Relaxed structures: Ba

In pure Ba, a fraction x of the Ba atoms was replaced by Sr. Every composition used one cell of 4 atoms, and the atoms and the lattice relaxed.

Ba3Sr (Fm-3m), relaxed in PBEsol (VASP):
{"group": "Fm-3m", "cell": {"a": 9.659}, "sites": [["Ba", "4b", 0, 0, 0.5], ["Ba", "8c", 0.25, 0.25, 0.25], ["Sr", "4a", 0, 0, 0]]}

BaSr (Pm-3m), relaxed in PBEsol (VASP):
{"group": "Pm-3m", "cell": {"a": 4.791}, "sites": [["Ba", "1b", 0.5, 0.5, 0.5], ["Sr", "1a", 0, 0, 0]]}

BaSr (Pm-3m), relaxed in LDA (Quantum ESPRESSO):
{"group": "Pm-3m", "cell": {"a": 4.68}, "sites": [["Ba", "1b", 0.5, 0.5, 0.5], ["Sr", "1a", 0, 0, 0]]}

BaSr3 (Fm-3m), relaxed in PBEsol (VASP):
{"group": "Fm-3m", "cell": {"a": 9.465}, "sites": [["Ba", "4a", 0, 0, 0], ["Sr", "4b", 0, 0, 0.5], ["Sr", "8c", 0.25, 0.25, 0.25]]}
